Relaxed structures: LaH2

In LaH2, every H atom was replaced by N or I. Each began in the structure of LaH2, and the atoms and the lattice relaxed within its symmetry.

LaH2 (Fm-3m), relaxed in rSCAN (VASP):
{"group": "Fm-3m", "cell": {"a": 5.657}, "sites": [["H", "8c", 0.25, 0.25, 0.25], ["La", "4a", 0, 0, 0]]}

LaI2 (Fm-3m), relaxed in r2SCAN (our DFT code):
{"group": "Fm-3m", "cell": {"a": 7.851}, "sites": [["I", "8c", 0.25, 0.25, 0.25], ["La", "4a", 0, 0, 0]]}

LaI2 (Fm-3m), relaxed in PBEsol (our DFT code):
{"group": "Fm-3m", "cell": {"a": 7.685}, "sites": [["I", "8c", 0.25, 0.25, 0.25], ["La", "4a", 0, 0, 0]]}

LaI2 (Fm-3m), relaxed in LDA (Quantum ESPRESSO):
{"group": "Fm-3m", "cell": {"a": 7.606}, "sites": [["I", "8c", 0.25, 0.25, 0.25], ["La", "4a", 0, 0, 0]]}

LaI2 (Fm-3m), relaxed in rSCAN (VASP):
{"group": "Fm-3m", "cell": {"a": 7.837}, "sites": [["I", "8c", 0.25, 0.25, 0.25], ["La", "4a", 0, 0, 0]]}
